Relaxed structures: CrCo3

In CrCo3, every Cr atom was replaced by V, Nb, Mo or Ta. Each began in the structure of CrCo3, and the atoms and the lattice relaxed within its symmetry.

NbCo3 (I4/mmm), spin-polarized, relaxed in PBEsol (VASP):
{"group": "I4/mmm", "cell": {"a": 3.596, "c": 7.245}, "sites": [["Co", "2b", 0, 0, 0.5], ["Co", "4d", 0, 0.5, 0.25], ["Nb", "2a", 0, 0, 0]]}

MoCo3 (I4/mmm), spin-polarized, relaxed in PBEsol (VASP):
{"group": "I4/mmm", "cell": {"a": 3.554, "c": 7.097}, "sites": [["Co", "2b", 0, 0, 0.5], ["Co", "4d", 0, 0.5, 0.25], ["Mo", "2a", 0, 0, 0]]}

MoCo3 (I4/mmm), held on the lattice of CrCo3, spin-polarized, relaxed in PBEsol (VASP):
{"group": "I4/mmm", "cell": {"a": 3.447, "c": 6.883}, "sites": [["Co", "2b", 0, 0, 0.5], ["Co", "4d", 0, 0.5, 0.25], ["Mo", "2a", 0, 0, 0]]}
